Relaxed structures: GaBNAs

Biaxial strain was applied to GaBNAs in the (0001) plane. Positive strain is tensile. Indices refer to the conventional cell of the ordered crystal (P-6m2). The atoms and the rest of the lattice relaxed, so that the only stress is the imposed one.

GaBNAs (P-6m2), relaxed in HSE06+D3 (VASP):
{"group": "P-6m2", "cell": {"a": 3.267, "c": 7.207}, "sites": [["As", "1e", "2/3", "1/3", 0], ["B", "1a", 0, 0, 0], ["Ga", "1b", 0, 0, 0.5], ["N", "1d", "1/3", "2/3", 0.5]]}

GaBNAs (P-6m2), relaxed in rev-vdW-DF2 (VASP):
{"group": "P-6m2", "cell": {"a": 3.3, "c": 6.891}, "sites": [["As", "1e", "2/3", "1/3", 0], ["B", "1a", 0, 0, 0], ["Ga", "1b", 0, 0, 0.5], ["N", "1d", "1/3", "2/3", 0.5]]}

GaBNAs (P-6m2), -1% biaxial strain in the (0001) plane, relaxed in HSE06+D3 (VASP):
{"group": "P-6m2", "cell": {"a": 3.235, "c": 7.222}, "sites": [["As", "1e", "2/3", "1/3", 0], ["B", "1a", 0, 0, 0], ["Ga", "1b", 0, 0, 0.5], ["N", "1d", "1/3", "2/3", 0.5]]}

GaBNAs (P-6m2), -1% biaxial strain in the (0001) plane, relaxed in rev-vdW-DF2 (VASP):
{"group": "P-6m2", "cell": {"a": 3.267, "c": 6.905}, "sites": [["As", "1e", "2/3", "1/3", 0], ["B", "1a", 0, 0, 0], ["Ga", "1b", 0, 0, 0.5], ["N", "1d", "1/3", "2/3", 0.5]]}

GaBNAs (P-6m2), -2% biaxial strain in the (0001) plane, relaxed in HSE06+D3 (VASP):
{"group": "P-6m2", "cell": {"a": 3.202, "c": 7.196}, "sites": [["As", "1e", "2/3", "1/3", 0], ["B", "1a", 0, 0, 0], ["Ga", "1b", 0, 0, 0.5], ["N", "1d", "1/3", "2/3", 0.5]]}

GaBNAs (P-6m2), -2% biaxial strain in the (0001) plane, relaxed in rev-vdW-DF2 (VASP):
{"group": "P-6m2", "cell": {"a": 3.234, "c": 6.915}, "sites": [["As", "1e", "2/3", "1/3", 0], ["B", "1a", 0, 0, 0], ["Ga", "1b", 0, 0, 0.5], ["N", "1d", "1/3", "2/3", 0.5]]}

GaBNAs (P-6m2), -2% biaxial strain in the (0001) plane, relaxed in r2SCAN+D3(BJ) (VASP):
{"group": "P-6m2", "cell": {"a": 3.21, "c": 6.925}, "sites": [["As", "1e", "2/3", "1/3", 0], ["B", "1a", 0, 0, 0], ["Ga", "1b", 0, 0, 0.5], ["N", "1d", "1/3", "2/3", 0.5]]}

GaBNAs (P-6m2), -3% biaxial strain in the (0001) plane, relaxed in HSE06+D3 (VASP):
{"group": "P-6m2", "cell": {"a": 3.169, "c": 7.213}, "sites": [["As", "1e", "2/3", "1/3", 0], ["B", "1a", 0, 0, 0], ["Ga", "1b", 0, 0, 0.5], ["N", "1d", "1/3", "2/3", 0.5]]}

GaBNAs (P-6m2), -3% biaxial strain in the (0001) plane, relaxed in rev-vdW-DF2 (VASP):
{"group": "P-6m2", "cell": {"a": 3.201, "c": 6.924}, "sites": [["As", "1e", "2/3", "1/3", 0], ["B", "1a", 0, 0, 0], ["Ga", "1b", 0, 0, 0.5], ["N", "1d", "1/3", "2/3", 0.5]]}

GaBNAs (P-6m2), -3% biaxial strain in the (0001) plane, relaxed in r2SCAN+D3(BJ) (VASP):
{"group": "P-6m2", "cell": {"a": 3.177, "c": 6.924}, "sites": [["As", "1e", "2/3", "1/3", 0], ["B", "1a", 0, 0, 0], ["Ga", "1b", 0, 0, 0.5], ["N", "1d", "1/3", "2/3", 0.5]]}

GaBNAs (P-6m2), -3% biaxial strain in the (0001) plane, other dimensions held, relaxed in HSE06+D3 (VASP):
{"group": "P-6m2", "cell": {"a": 3.169, "c": 7.207}, "sites": [["As", "1e", "2/3", "1/3", 0], ["B", "1a", 0, 0, 0], ["Ga", "1b", 0, 0, 0.5], ["N", "1d", "1/3", "2/3", 0.5]]}

GaBNAs (P-6m2), -3% biaxial strain in the (0001) plane, other dimensions held, relaxed in rev-vdW-DF2 (VASP):
{"group": "P-6m2", "cell": {"a": 3.201, "c": 6.892}, "sites": [["As", "1e", "2/3", "1/3", 0], ["B", "1a", 0, 0, 0], ["Ga", "1b", 0, 0, 0.5], ["N", "1d", "1/3", "2/3", 0.5]]}

GaBNAs (P-6m2), -3% biaxial strain in the (0001) plane, other dimensions held, relaxed in r2SCAN+D3(BJ) (VASP):
{"group": "P-6m2", "cell": {"a": 3.177, "c": 6.912}, "sites": [["As", "1e", "2/3", "1/3", 0], ["B", "1a", 0, 0, 0], ["Ga", "1b", 0, 0, 0.5], ["N", "1d", "1/3", "2/3", 0.5]]}
